Relaxed structures: CaZn2Sb2

Biaxial strain was applied to CaZn2Sb2 in the (0001) plane. Positive strain is tensile. The atoms and the rest of the lattice relaxed, so that the only stress is the imposed one.

CaZn2Sb2 (P-3m1), -2% biaxial strain in the (0001) plane, relaxed in r2SCAN:
{"group": "P-3m1", "cell": {"a": 4.352, "c": 7.554}, "sites": [["Ca", "1a", 0, 0, 0], ["Sb", "2d", "1/3", "2/3", 0.2588], ["Zn", "2d", "1/3", "2/3", 0.6275]]}

CaZn2Sb2 (P-3m1), -2% biaxial strain in the (0001) plane, relaxed in PBEsol:
{"group": "P-3m1", "cell": {"a": 4.324, "c": 7.444}, "sites": [["Ca", "1a", 0, 0, 0], ["Sb", "2d", "1/3", "2/3", 0.2563], ["Zn", "2d", "1/3", "2/3", 0.6267]]}

CaZn2Sb2 (P-3m1), -1% biaxial strain in the (0001) plane, relaxed in r2SCAN:
{"group": "P-3m1", "cell": {"a": 4.396, "c": 7.509}, "sites": [["Ca", "1a", 0, 0, 0], ["Sb", "2d", "1/3", "2/3", 0.2589], ["Zn", "2d", "1/3", "2/3", 0.63]]}

CaZn2Sb2 (P-3m1), -1% biaxial strain in the (0001) plane, relaxed in PBEsol:
{"group": "P-3m1", "cell": {"a": 4.368, "c": 7.392}, "sites": [["Ca", "1a", 0, 0, 0], ["Sb", "2d", "1/3", "2/3", 0.2564], ["Zn", "2d", "1/3", "2/3", 0.6296]]}

CaZn2Sb2 (P-3m1), +1% biaxial strain in the (0001) plane, relaxed in r2SCAN:
{"group": "P-3m1", "cell": {"a": 4.485, "c": 7.412}, "sites": [["Ca", "1a", 0, 0, 0], ["Sb", "2d", "1/3", "2/3", 0.259], ["Zn", "2d", "1/3", "2/3", 0.6342]]}

CaZn2Sb2 (P-3m1), +1% biaxial strain in the (0001) plane, relaxed in PBEsol:
{"group": "P-3m1", "cell": {"a": 4.457, "c": 7.282}, "sites": [["Ca", "1a", 0, 0, 0], ["Sb", "2d", "1/3", "2/3", 0.2567], ["Zn", "2d", "1/3", "2/3", 0.6354]]}

CaZn2Sb2 (P-3m1), +2% biaxial strain in the (0001) plane, relaxed in r2SCAN:
{"group": "P-3m1", "cell": {"a": 4.53, "c": 7.36}, "sites": [["Ca", "1a", 0, 0, 0], ["Sb", "2d", "1/3", "2/3", 0.2592], ["Zn", "2d", "1/3", "2/3", 0.6362]]}

CaZn2Sb2 (P-3m1), +2% biaxial strain in the (0001) plane, relaxed in PBEsol:
{"group": "P-3m1", "cell": {"a": 4.501, "c": 7.23}, "sites": [["Ca", "1a", 0, 0, 0], ["Sb", "2d", "1/3", "2/3", 0.2568], ["Zn", "2d", "1/3", "2/3", 0.6379]]}

CaZn2Sb2 (P-3m1), +2% biaxial strain in the (0001) plane, other dimensions held, relaxed in r2SCAN:
{"group": "P-3m1", "cell": {"a": 4.53, "c": 7.462}, "sites": [["Ca", "1a", 0, 0, 0], ["Sb", "2d", "1/3", "2/3", 0.2604], ["Zn", "2d", "1/3", "2/3", 0.6349]]}

CaZn2Sb2 (P-3m1), +2% biaxial strain in the (0001) plane, other dimensions held, relaxed in PBEsol:
{"group": "P-3m1", "cell": {"a": 4.501, "c": 7.337}, "sites": [["Ca", "1a", 0, 0, 0], ["Sb", "2d", "1/3", "2/3", 0.2582], ["Zn", "2d", "1/3", "2/3", 0.6361]]}
